Orthorhombic V3Pb from first principles

This crystal was derived from V3Sn (P63/mmc) by replacing Sn by Al, then relaxing it anew from a structure of space group Cmcm, then replacing Al by Pb.

Method
Our DFT code relaxed the cell in r2SCAN, with our DFT code's soft PAW datasets, plane waves to 500 eV, Gaussian smearing of 0.1 eV. A copy was also relaxed with the hybrid HSE06 (our DFT code) and PBEsol (our DFT code).

Computing times, on virtual CPUs of a shared Intel Xeon server
Method | k-points | One run
r2SCAN (our DFT code) | 7×7×8 | 88 s on 1 CPU
r2SCAN (VASP) | 7×7×8 | not given
PBEsol (our DFT code) | 7×7×8 | 76 s on 1 CPU
r2SCAN+rVV10 (our DFT code) | 7×7×8 | 44 s on 1 CPU
MS-PBEl (VASP) | 7×7×8 | not given
HSE06 (our DFT code) | 6×6×7 | 94 s on 4 CPUs
HISS+SOC (our DFT code) | 6×6×7 | 9.9 min on 16 CPUs
One run is the wall time to compute the 8-atom cell from scratch, at fixed geometry with those k-points, plus any analysis of its bands, orbitals and charges, which differs between methods.

HSE06 tends to make a metal's bands too wide and its moments too large, so a GGA is often nearer to measurement. The density of states is a broadened average over interpolated bands, and can be 20% or more from the value at the Fermi level itself.

Structure
The crystal is orthorhombic (Cmcm). Its primitive cell in POSCAR format:
V3Pb
1.0
3.0074 -4.7857 0
3.0074 4.7857 0
0 0 4.4359
V Pb
6 2
Direct
0.8754 0.1246 0.75
0.1246 0.8754 0.25
0.3122 0.1445 0.75
0.6878 0.8555 0.25
0.1445 0.3122 0.25
0.8555 0.6878 0.75
0.3373 0.6627 0.75
0.6627 0.3373 0.25

Properties
Formation energy (eV/atom): r2SCAN gives 0.119, HSE06 gives 0.052, PBEsol gives 0.156
Volume per atom (Å³): r2SCAN gives 15.96, HSE06 gives 15.76, PBEsol gives 15.61
Bulk modulus (GPa): r2SCAN gives 128, HSE06 gives 131, PBEsol gives 133
Density of states at E_F (states/eV per atom): r2SCAN gives 0.76, HSE06 gives 0.49, PBEsol gives 0.84
Shear modulus (GPa): r2SCAN gives 58, HSE06 gives 62, PBEsol gives 57
Debye temperature from elasticity (K): r2SCAN gives 329, HSE06 gives 339, PBEsol gives 326

It has no band gap in r2SCAN, and the states at the Fermi level are mainly V d. It has none in HSE06 or HISS+SOC either.

Stability
At 0 K, PBEsol finds no imaginary vibration at the zone centre. In r2SCAN it is unstable against its elements.